Relaxed structures: BaAl2HfO6

In BaAl2HfO6, every Hf atom was replaced by Ti, Sn or Pb. Each began in the structure of BaAl2HfO6, and the atoms and the lattice relaxed within its symmetry.

BaAl2TiO6 (P4/mmm), unstable to distortion according to a learned potential, relaxed in PBEsol (VASP):
{"group": "P4/mmm", "cell": {"a": 3.729, "c": 7.391}, "sites": [["Al", "2g", 0, 0, 0.2403], ["Ba", "1d", 0.5, 0.5, 0.5], ["O", "1a", 0, 0, 0], ["O", "1b", 0, 0, 0.5], ["O", "4i", 0, 0.5, 0.2092], ["Ti", "1c", 0.5, 0.5, 0]]}

BaAl2SnO6 (P4/mmm), unstable to distortion according to a learned potential, relaxed in PBEsol (VASP):
{"group": "P4/mmm", "cell": {"a": 3.809, "c": 7.4}, "sites": [["Al", "2g", 0, 0, 0.242], ["Ba", "1d", 0.5, 0.5, 0.5], ["O", "1a", 0, 0, 0], ["O", "1b", 0, 0, 0.5], ["O", "4i", 0, 0.5, 0.2186], ["Sn", "1c", 0.5, 0.5, 0]]}

BaAl2TiO6 (P4/mmm), held on the lattice of BaAl2HfO6, relaxed in PBEsol (VASP):
{"group": "P4/mmm", "cell": {"a": 3.736, "c": 7.44}, "sites": [["Al", "2g", 0, 0, 0.2396], ["Ba", "1d", 0.5, 0.5, 0.5], ["O", "1a", 0, 0, 0], ["O", "1b", 0, 0, 0.5], ["O", "4i", 0, 0.5, 0.2089], ["Ti", "1c", 0.5, 0.5, 0]]}
